Relaxed structures: RhPt2AlGa

Biaxial strain was applied to RhPt2AlGa in the (100) plane. Positive strain is tensile. Indices refer to the conventional cell of the ordered crystal (Cmmm). The atoms and the rest of the lattice relaxed, so that the only stress is the imposed one.

RhPt2AlGa (Cmmm), relaxed in r2SCAN (VASP):
{"group": "Cmmm", "cell": {"a": 2.932, "b": 16.816, "c": 5.927}, "sites": [["Al", "4i", 0, 0.409, 0], ["Ga", "4j", 0, 0.4071, 0.5], ["Pt", "8n", 0, 0.1792, 0.2467], ["Rh", "4k", 0, 0, 0.2499]]}

RhPt2AlGa (Cmmm), relaxed in PBEsol (VASP):
{"group": "Cmmm", "cell": {"a": 2.923, "b": 16.754, "c": 5.898}, "sites": [["Al", "4i", 0, 0.4087, 0], ["Ga", "4j", 0, 0.4071, 0.5], ["Pt", "8n", 0, 0.1798, 0.2472], ["Rh", "4k", 0, 0, 0.2502]]}

RhPt2AlGa (Cmmm), -1.2% biaxial strain in the (100) plane, relaxed in r2SCAN (VASP):
{"group": "Cmmm", "cell": {"a": 2.972, "b": 16.613, "c": 5.855}, "sites": [["Al", "4j", 0, 0.4087, 0.5], ["Ga", "4i", 0, 0.4068, 0], ["Pt", "8n", 0, 0.1794, 0.253], ["Rh", "4k", 0, 0, 0.2499]]}

RhPt2AlGa (Cmmm), -1.2% biaxial strain in the (100) plane, relaxed in PBEsol (VASP):
{"group": "Cmmm", "cell": {"a": 2.964, "b": 16.553, "c": 5.827}, "sites": [["Al", "4j", 0, 0.4084, 0.5], ["Ga", "4i", 0, 0.4069, 0], ["Pt", "8n", 0, 0.18, 0.2525], ["Rh", "4k", 0, 0, 0.2497]]}

RhPt2AlGa (Cmmm), +1.2% biaxial strain in the (100) plane, relaxed in r2SCAN (VASP):
{"group": "Cmmm", "cell": {"a": 2.899, "b": 17.017, "c": 5.998}, "sites": [["Al", "4i", 0, 0.4091, 0], ["Ga", "4j", 0, 0.4071, 0.5], ["Pt", "8n", 0, 0.179, 0.2464], ["Rh", "4k", 0, 0, 0.2498]]}

RhPt2AlGa (Cmmm), +1.2% biaxial strain in the (100) plane, relaxed in PBEsol (VASP):
{"group": "Cmmm", "cell": {"a": 2.889, "b": 16.955, "c": 5.969}, "sites": [["Al", "4j", 0, 0.4089, 0.5], ["Ga", "4i", 0, 0.4072, 0], ["Pt", "8n", 0, 0.1797, 0.2531], ["Rh", "4k", 0, 0, 0.2499]]}

RhPt2AlGa (Cmmm), +2.4% biaxial strain in the (100) plane, relaxed in r2SCAN (VASP):
{"group": "Cmmm", "cell": {"a": 2.871, "b": 17.219, "c": 6.069}, "sites": [["Al", "4j", 0, 0.4092, 0.5], ["Ga", "4i", 0, 0.4071, 0], ["Pt", "8n", 0, 0.1788, 0.2539], ["Rh", "4k", 0, 0, 0.2504]]}

RhPt2AlGa (Cmmm), +2.4% biaxial strain in the (100) plane, relaxed in PBEsol (VASP):
{"group": "Cmmm", "cell": {"a": 2.86, "b": 17.156, "c": 6.039}, "sites": [["Al", "4i", 0, 0.4089, 0], ["Ga", "4j", 0, 0.4072, 0.5], ["Pt", "8n", 0, 0.1797, 0.2466], ["Rh", "4k", 0, 0, 0.2501]]}

RhPt2AlGa (Cmmm), +2.4% biaxial strain in the (100) plane, other dimensions held, relaxed in r2SCAN (VASP):
{"group": "Cmmm", "cell": {"a": 2.932, "b": 17.219, "c": 6.069}, "sites": [["Al", "4i", 0, 0.4091, 0], ["Ga", "4j", 0, 0.4069, 0.5], ["Pt", "8n", 0, 0.1784, 0.2461], ["Rh", "4k", 0, 0, 0.2499]]}

RhPt2AlGa (Cmmm), +2.4% biaxial strain in the (100) plane, other dimensions held, relaxed in PBEsol (VASP):
{"group": "Cmmm", "cell": {"a": 2.923, "b": 17.156, "c": 6.039}, "sites": [["Al", "4i", 0, 0.4089, 0], ["Ga", "4j", 0, 0.4069, 0.5], ["Pt", "8n", 0, 0.1792, 0.2466], ["Rh", "4k", 0, 0, 0.2504]]}
